Crystal record: HfVN2 (R-3m)

This crystal was derived from TiVN2 (R-3m; itself made from TiN by substitution) by replacing Ti by Hf.

Method
We optimised the atoms and lattice with plane-wave r2SCAN in VASP, keeping the symmetry. For comparison we relaxed it with PBEsol (VASP) and the machine-learned potential PET-OMAD-S.

Computing times, on virtual CPUs of a shared AMD EPYC server
Method | k-points | One run
r2SCAN (VASP) | 16×16×16 | not given
r2SCAN (GPAW) | 16×16×16 | 17 min on 8 CPUs
PBEsol (VASP) | 16×16×16 | not given
TPSS (VASP) | 16×16×16 | not given
PET-OMAD-S | n/a | under 1 s on 1 CPU
One run is the wall time to compute the 4-atom cell from scratch, at fixed geometry with those k-points, plus any analysis of its bands, orbitals and charges, which differs between methods.

A machine-learned potential finds that this structure, once disturbed, distorts and gains at least 7 meV per atom. Bulk HfVN2 was computed without spin, since parallel spins gain little or nothing in it. At its relaxed geometry under PBEsol, an antiparallel start keeps its moments and ends about 10 meV per magnetic atom lower, which may be the k-mesh's error, so whether it is magnetic is left open. The Fermi velocity is from interpolated bands, which at times puts it 10 to 20% too low. The density of states is a broadened average over interpolated bands, and can be 20% or more from the value at the Fermi level itself.

Structure
The crystal is trigonal (R-3m). Its primitive cell in fractional coordinates:
a, b, c = 3.1, 3.1, 5.203 Å; α, β, γ = 107.33°, 90°, 120°
N 0.2527 0.5054 0.7581
N 0.7473 0.4946 0.2419
Hf 0.5 0 0.5
V 0 0 0

Properties
Property | Method and value
Formation energy (eV/atom) | r2SCAN gives −1.571, PBEsol gives −1.555, PET-OMAD-S gives −1.503
Volume per atom (Å³) | r2SCAN gives 10.17, PBEsol gives 9.94, PET-OMAD-S gives 9.95
Bulk modulus (GPa) | PET-OMAD-S gives 260
Density of states at E_F (states/eV per atom) | r2SCAN gives 0.46, PBEsol gives 0.46
Mean Fermi velocity (10⁵ m/s) | r2SCAN gives 4.3, PBEsol gives 4.5

It has no band gap in r2SCAN, and the states at the Fermi level are mainly V d.

Stability
At 0 K, PET-OMAD-S finds it unstable, with imaginary vibration in a supercell of 32 atoms (down to 258i cm⁻¹).